Relaxed structures: HfSnS2Te2

One point defect at a time was put into HfSnS2Te2: S-on-Sn antisite; Sn-on-Te antisite; Sn-on-Hf antisite. The perfect cell has 24 atoms. Its lattice was held, and the atoms relaxed.

HfSnS2Te2 (Imma), relaxed in PBEsol (VASP):
{"group": "Imma", "cell": {"a": 7.734, "b": 7.755, "c": 10.644}, "sites": [["Hf", "4c", 0.25, 0.25, 0.25], ["S", "8i", 0.2341, 0.25, 0.4831], ["Sn", "4b", 0, 0, 0.5], ["Te", "8h", 0, 0.0217, 0.7755]]}

A neutral S-on-Sn antisite in HfSnS2Te2 (Imma), 24-atom cell, relaxed in PBEsol (VASP):
24
Lattice="-7.7339 0 0 0 -7.7555 0 0 0 10.6439" pbc="T T T"
Sn -3.87 -3.901 0.033
S -5.693 -1.975 0.169
S -2.047 -1.975 0.169
Te -0.003 -3.898 2.436
Te -0.003 -7.467 2.464
Hf -5.828 -1.752 2.608
Hf -1.912 -1.752 2.608
Te -3.87 -7.447 2.888
Te -3.87 -3.838 3.076
S -6.073 -1.852 5.195
S -1.666 -1.852 5.195
Sn -0.003 -4.25 5.344
S -5.854 -5.918 5.485
S -1.886 -5.918 5.485
S -0.003 -0.592 5.453
Te -3.87 -0.158 7.702
Te -3.87 -3.672 7.767
Hf -5.792 -5.786 7.885
Hf -1.948 -5.786 7.885
Te -0.003 -0.186 8.114
Te -0.003 -3.721 8.222
S -5.682 -5.831 10.428
S -2.058 -5.831 10.428
Sn -3.87 -7.744 10.612

A neutral Sn-on-Te antisite in HfSnS2Te2 (Imma), 24-atom cell, relaxed in PBEsol (VASP):
24
Lattice="-7.7339 0 0 0 -7.7555 0 0 0 10.6439" pbc="T T T"
Sn -3.867 -3.986 0.192
S -5.902 -2.281 0.5
S -1.832 -2.281 0.5
Sn 0 -4.167 1.102
Te 0 -7.631 2.509
Te -3.867 -7.48 2.925
Hf -5.685 -1.795 2.953
Hf -2.049 -1.795 2.953
Te -3.867 -4 3.128
Sn 0 -3.919 4.894
S -5.899 -1.91 5.343
S -1.834 -1.91 5.343
Sn 0 -7.731 5.447
S -5.918 -5.816 5.464
S -1.816 -5.816 5.464
Te -3.867 -0.012 7.488
Hf -5.781 -5.709 7.933
Hf -1.953 -5.709 7.933
Te -3.867 -3.579 7.913
Te 0 -3.627 7.97
Te 0 -0.05 8.345
S -5.7 -5.881 10.45
S -2.034 -5.881 10.45
Sn -3.867 -0.102 10.528

A neutral Sn-on-Hf antisite in HfSnS2Te2 (Imma), 24-atom cell, relaxed in PBEsol (VASP):
{"group": "P2/m", "cell": {"a": 7.734, "b": 7.755, "c": 10.644, "beta": 90.0}, "sites": [["Hf", "1a", 0, 0, 0], ["Hf", "1f", 0, 0.5, 0.5], ["Hf", "1h", 0.5, 0.5, 0.5], ["S", "2m", 0.0167, 0, 0.7669], ["S", "2m", 0.4859, 0, 0.7588], ["S", "2n", 0.0186, 0.5, 0.7337], ["S", "2n", 0.4839, 0.5, 0.7328], ["Sn", "1d", 0.5, 0, 0], ["Sn", "4o", 0.2519, 0.2484, 0.7492], ["Te", "4o", 0.2461, 0.2767, 0.0251], ["Te", "4o", 0.2498, 0.2279, 0.4747]]}
